Relaxed structures: HPbOCl

In HPbOCl, one Pb atom in 8 was replaced by Ag or Sb. All runs used one cell of 32 atoms, in which the atoms and the lattice relaxed.

HPbOCl (Pnma), relaxed in rev-vdW-DF2 (VASP):
{"group": "Pnma", "cell": {"a": 7.086, "b": 4.03, "c": 9.737}, "sites": [["Cl", "4c", 0.0573, 0.25, 0.3224], ["H", "4c", 0.2198, 0.25, 0.8825], ["O", "4c", 0.1297, 0.25, 0.9589], ["Pb", "4c", 0.2061, 0.75, 0.0891]]}

Sb substituting for Pb in HPbOCl (Pnma), 1 in 8, spin-polarized, relaxed in rev-vdW-DF2 (VASP):
32
Lattice="0.0043 -8.0743 0.0065 7.072 -4.041 0.1193 0.1594 4.029 9.7808" pbc="T T T"
O 0.985 -7.071 0.422
O 0.685 -2.992 0.422
Sb 5.632 -7.053 0.682
H 1.676 -7.138 1.117
Pb 5.726 -3.019 1.273
H 1.119 -2.879 1.296
Cl 3.139 -9.167 1.671
Cl 3.16 -4.964 1.683
Cl 6.845 -9.2 3.374
Cl 6.842 -4.948 3.357
H 5.27 -7.071 3.716
Pb 2.316 -7.082 3.865
H 5.174 -3.056 3.908
Pb 2.116 -3.045 4.206
O 4.641 -7.074 4.475
O 4.502 -3.043 4.622
O 2.695 -5.145 5.315
O 2.698 -0.932 5.307
Pb 5.073 -1.001 5.839
Pb 5.069 -5.081 5.853
H 2.028 -5.352 6.007
H 2.043 -0.75 6.017
Cl 0.455 -3.026 6.739
Cl 0.489 1 6.744
Cl 3.802 -3.023 7.854
Cl 4.086 1.018 8.157
H 5.653 -5.246 8.927
Pb 1.616 -5.005 8.854
H 5.585 -0.799 8.92
Pb 1.676 -1.031 8.957
O 6.297 -5.067 9.65
O 6.256 -0.982 9.616
